Nb2ZrTiO8 (Pm)

This crystal was built from Hf2ZrTiO8 (Pm; itself made from HfO2 by substitution) by replacing Hf by Nb.

We optimised the atoms and lattice with plane-wave PBEsol in Quantum ESPRESSO, keeping the symmetry. For comparison we relaxed it with the machine-learned potential MACE-MPA-0.

Computing times, on virtual CPUs of a shared server
Method | k-points | One run
PBEsol (Quantum ESPRESSO) | 6×9×4 | 3.1 min on 16 CPUs
MACE-MPA-0 | n/a | under 1 s on 1 CPU
One run is the wall time to compute the 12-atom cell from scratch, at fixed geometry with those k-points, plus any analysis of its bands, orbitals and charges, which differs between methods.

PBEsol often misses the gap of magnetic compounds like this one. The density of states is a broadened average over interpolated bands, and can be 20% or more from the value at the Fermi level itself. The spins were started parallel, and another order may lie lower.

The crystal is monoclinic (Pm). Its primitive cell in fractional coordinates:
a, b, c = 5.283, 3.26, 7.715 Å; α, β, γ = 90°, 107.13°, 90°
O 0.6712 0 0.7548
O 0.8288 0.5 0.001
O 0.3089 0.5 0.0071
O 0.1934 0 0.7459
O 0.6688 0 0.2413
O 0.8163 0.5 0.5035
O 0.3173 0.5 0.5114
O 0.1913 0 0.2342
Ti 0.483 0.5 0.8038
Zr 0.0263 0 0.4547
Nb 0.0204 0 0.9443
Nb 0.4743 0.5 0.2982

At 0 K, MACE-MPA-0 finds no imaginary vibration in a supercell of 48 atoms.

Property | PBEsol | MACE-MPA-0
Formation energy (eV/atom) | −2.909 | −2.905
Spin moment per atom (μB) | 0.10 | n/a
Volume per atom (Å³) | 10.58 | 11.08
Bulk modulus (GPa) | n/a | 134
Density of states within 0.4 eV of E_F (states/eV per atom) | 0.46 | n/a

It has no band gap in PBEsol, and the states at the Fermi level are mainly Nb d and Ti d.